Relaxed structures: Sc4FeTe

Films of Sc4FeTe were cut with (001) or (010) faces. Each has the bulk's composition, and bare surfaces. Indices refer to the conventional cell of the ordered crystal (C2/c). The in-plane lattice was held at the bulk's, and all atoms relaxed.

Sc4FeTe (C2/c), relaxed in PBEsol:
{"group": "C2/c", "cell": {"a": 8.27, "b": 12.149, "c": 5.594, "beta": 115.1}, "sites": [["Fe", "4e", 0, 0.0002, 0.75], ["Sc", "8f", 0.1088, 0.1669, 0.5731], ["Sc", "8f", 0.2317, 0.4279, 0.8455], ["Te", "4e", 0, 0.3739, 0.25]]}

The (001) surface of Sc4FeTe (C2/c), 10.1 Å film, relaxed in r2SCAN:
24
Lattice="7.4606 0.0057 0 -2.729 6.9436 0 0 0 22.387" pbc="T T F"
Sc 6.205 2.012 6.708
Sc 1.698 1.003 7.024
Te 0.856 3.977 7.252
Fe 4.459 6.86 7.531
Sc 3.751 3.906 7.932
Sc 2.025 6.637 8.22
Sc -1.208 5.4 9.053
Sc -0.293 1.108 9.564
Te 2.714 1.193 9.874
Fe 3.763 5.447 9.871
Sc 1.655 3.984 10.327
Sc 4.709 3.206 10.841
Sc 2.035 6.7 11.546
Sc 5.09 5.922 12.06
Te 6.759 1.77 12.513
Fe 2.982 4.459 12.516
Sc 2.306 1.849 12.824
Sc 0.492 4.5 13.335
Sc 4.719 3.269 14.167
Sc 2.993 6 14.455
Fe 2.286 3.046 14.856
Te -1.572 5.924 15.135
Sc 0.315 1.954 15.363
Sc 3.269 0.95 15.679

The (001) surface of Sc4FeTe (C2/c), 10.1 Å film, relaxed in PBEsol:
24
Lattice="7.3488 -0.001 0 -2.6942 6.8371 0 0 0 22.387" pbc="T T F"
Sc 6.022 1.803 6.653
Sc 1.63 0.878 7.039
Te 0.735 3.755 7.371
Fe 4.297 6.616 7.588
Sc 3.633 3.696 7.973
Sc 1.905 6.419 8.249
Sc -1.25 5.269 9.051
Sc -0.342 1.139 9.514
Te 2.624 1.106 9.911
Fe 3.669 5.33 9.87
Sc 1.566 3.862 10.389
Sc 4.579 3.131 10.877
Sc 2.055 6.614 11.511
Sc -2.28 5.884 11.998
Te -0.643 1.802 12.476
Fe 2.966 4.415 12.517
Sc 2.323 1.769 12.873
Sc 0.536 4.476 13.336
Sc 4.729 3.326 14.138
Sc 3.002 6.048 14.414
Fe 2.338 3.128 14.799
Te -1.449 5.99 15.016
Sc 0.351 2.03 15.348
Sc 3.307 1.105 15.734

The (010) surface of Sc4FeTe (C2/c), 12.1 Å film, relaxed in r2SCAN:
24
Lattice="7.8248 0.0192 0 -1.4939 5.513 0 0 0 23.1303" pbc="T T F"
Sc 3.985 2.996 6.523
Sc 1.599 5.293 6.523
Te -1.12 4.135 6.853
Sc 5.824 0.525 7.685
Sc 1.254 2.251 7.685
Fe 3.539 1.388 8.454
Fe 2.792 4.144 8.461
Sc 5.119 3.349 9.36
Sc 0.465 4.94 9.36
Te -0.373 1.378 10.064
Sc 4.7 0.184 10.537
Sc 2.378 2.592 10.537
Sc 0.788 0.174 12.593
Sc 6.29 2.602 12.593
Te 3.539 1.388 13.067
Sc 1.206 3.339 13.77
Sc 4.378 4.95 13.77
Fe -0.373 1.378 14.676
Fe -1.12 4.135 14.669
Sc 1.912 0.515 15.445
Sc 5.166 2.26 15.445
Te 2.792 4.144 16.277
Sc 0.072 2.986 16.607
Sc 5.512 5.302 16.607

The (010) surface of Sc4FeTe (C2/c), 12.1 Å film, relaxed in PBEsol:
24
Lattice="7.7739 -0.0019 0 -1.4988 5.3888 0 0 0 23.1303" pbc="T T F"
Sc 3.941 2.927 6.585
Sc 1.584 5.154 6.585
Te -1.124 4.042 6.912
Sc 5.817 0.545 7.715
Sc 1.207 2.147 7.715
Fe 3.512 1.346 8.497
Fe 2.763 4.041 8.5
Sc 5.107 3.297 9.403
Sc 0.418 4.785 9.403
Te -0.375 1.347 10.09
Sc 4.67 0.184 10.542
Sc 2.355 2.509 10.542
Sc 0.783 0.185 12.588
Sc 6.242 2.508 12.588
Te 3.512 1.346 13.04
Sc 1.221 3.298 13.727
Sc 4.305 4.784 13.727
Fe -0.375 1.347 14.633
Fe -1.124 4.042 14.631
Sc 1.93 0.546 15.415
Sc 5.094 2.147 15.415
Te 2.763 4.041 16.218
Sc 0.054 2.928 16.545
Sc 5.471 5.153 16.545
